Computed properties of La3Pd6Zn2Al (P-3m1)

The starting structure is a calculated one from the Alexandria database (agm004667030).

We optimised the atoms and lattice with plane-wave r2SCAN in our DFT code, keeping the symmetry. We then ran the hybrid HSE06 (our DFT code) on the result. For comparison we relaxed it with PBEsol (our DFT code) and the machine-learned potential PET-OMAD-S.

Computing times, on virtual CPUs of a shared AMD EPYC server
Method | k-points | One run
r2SCAN (our DFT code) | 7×7×4 | 75 s on 1 CPU
r2SCAN (VASP) | 7×7×4 | not given
PBEsol (our DFT code) | 7×7×4 | 55 s on 1 CPU
HSE06 (our DFT code) | 7×7×4 | 2 min on 12 CPUs
HSEsol (our DFT code) | 7×7×4 | 49 s on 12 CPUs
PET-OMAD-S | n/a | under 1 s on 1 CPU
One run is the wall time to compute the 12-atom cell from scratch, at fixed geometry with those k-points, plus any analysis of its bands, orbitals and charges, which differs between methods.

HSE06 tends to make a metal's bands too wide and its moments too large, so a GGA is often nearer to measurement. The density of states is a broadened average over interpolated bands, and can be 20% or more from the value at the Fermi level itself.

data_La3Pd6Zn2Al
_symmetry_space_group_name_H-M 'P-3m1'
_symmetry_Int_Tables_number 164
_cell_length_a 5.726
_cell_length_b 5.726
_cell_length_c 8.75
_cell_angle_alpha 90
_cell_angle_beta 90
_cell_angle_gamma 120
loop_
_atom_site_label
_atom_site_fract_x
_atom_site_fract_y
_atom_site_fract_z
Al1 0 0 0.5
Zn1 0.6667 0.3333 0.0364
Pd1 0.3446 0.1723 0.2836
La1 0 0 0
La2 0.3333 0.6667 0.3677

At 0 K, PBEsol finds almost no stiffness against one strain.

Formation energy (eV/atom): r2SCAN gives −0.723, PBEsol gives −0.669, PET-OMAD-S gives −0.676
Volume per atom (Å³): r2SCAN gives 20.70, PBEsol gives 19.94, PET-OMAD-S gives 20.10
Density of states within 0.4 eV of E_F (states/eV per atom): r2SCAN gives 0.49, HSE06 gives 0.40, PBEsol gives 0.50
Highest phonon at Γ (cm⁻¹): PBEsol gives 355, PET-OMAD-S gives 334

It has no band gap in r2SCAN. It has none in HSE06 or HSEsol either.